Relaxed structures: Mo6AgSe8

In Mo6AgSe8, every Mo atom was replaced by Cr or W. Each began in the structure of Mo6AgSe8, and the atoms and the lattice relaxed within its symmetry.

Mo6AgSe8 (R-3), relaxed in r2SCAN:
{"group": "R-3", "cell": {"a": 9.807, "c": 11.343}, "sites": [["Ag", "3a", 0, 0, 0], ["Mo", "18f", 0.015, 0.1645, 0.4016], ["Se", "6c", 0, 0, 0.2245], ["Se", "18f", 0.0119, 0.3785, 0.2531]]}

Mo6AgSe8 (R-3), relaxed in PBEsol:
{"group": "R-3", "cell": {"a": 9.541, "c": 11.24}, "sites": [["Ag", "3a", 0, 0, 0], ["Mo", "18f", 0.0188, 0.1719, 0.3978], ["Se", "6c", 0, 0, 0.2225], ["Se", "18f", 0.0048, 0.3776, 0.2512]]}

Mo6AgSe8 (R-3), relaxed in HSE06:
{"group": "R-3", "cell": {"a": 9.813, "c": 11.301}, "sites": [["Ag", "3a", 0, 0, 0], ["Mo", "18f", 0.0157, 0.1633, 0.403], ["Se", "6c", 0, 0, 0.2262], ["Se", "18f", 0.0136, 0.3813, 0.254]]}

Cr6AgSe8 (R-3), relaxed in PBEsol:
{"group": "R-3", "cell": {"a": 9.116, "c": 10.787}, "sites": [["Ag", "3a", 0, 0, 0], ["Cr", "18f", 0.0131, 0.1644, 0.4029], ["Se", "6c", 0, 0, 0.2306], ["Se", "18f", 0.0112, 0.3738, 0.2513]]}

Cr6AgSe8 (R-3), relaxed in HSE06:
{"group": "R-3", "cell": {"a": 9.343, "c": 10.884}, "sites": [["Ag", "3a", 0, 0, 0], ["Cr", "18f", 0.0105, 0.1547, 0.4084], ["Se", "6c", 0, 0, 0.2337], ["Se", "18f", 0.02, 0.3786, 0.2533]]}

W6AgSe8 (R-3), relaxed in PBEsol:
{"group": "R-3", "cell": {"a": 9.562, "c": 11.262}, "sites": [["Ag", "3a", 0, 0, 0], ["Se", "6c", 0, 0, 0.2221], ["Se", "18f", 0.0016, 0.3777, 0.252], ["W", "18f", 0.02, 0.1723, 0.3985]]}

W6AgSe8 (R-3), relaxed in HSE06:
{"group": "R-3", "cell": {"a": 9.821, "c": 11.337}, "sites": [["Ag", "3a", 0, 0, 0], ["Se", "6c", 0, 0, 0.2256], ["Se", "18f", 0.0104, 0.3811, 0.2545], ["W", "18f", 0.0165, 0.1646, 0.4027]]}

Cr6AgSe8 (R-3), held on the lattice of Mo6AgSe8, relaxed in r2SCAN:
{"group": "R-3", "cell": {"a": 9.806, "c": 11.344}, "sites": [["Ag", "3a", 0, 0, 0], ["Cr", "18f", 0.0087, 0.1497, 0.4101], ["Se", "6c", 0, 0, 0.2379], ["Se", "18f", 0.0207, 0.2997, 0.587]]}

Cr6AgSe8 (R-3), held on the lattice of Mo6AgSe8, relaxed in PBEsol:
{"group": "R-3", "cell": {"a": 9.541, "c": 11.24}, "sites": [["Ag", "3a", 0, 0, 0], ["Cr", "18f", 0.009, 0.155, 0.4078], ["Se", "6c", 0, 0, 0.2366], ["Se", "18f", 0.0212, 0.3068, 0.5859]]}

Cr6AgSe8 (R-3), held on the lattice of Mo6AgSe8, relaxed in HSE06:
{"group": "R-3", "cell": {"a": 9.812, "c": 11.302}, "sites": [["Ag", "3a", 0, 0, 0], ["Cr", "18f", 0.0086, 0.1473, 0.4113], ["Se", "6c", 0, 0, 0.2392], ["Se", "18f", 0.0203, 0.2962, 0.5867]]}
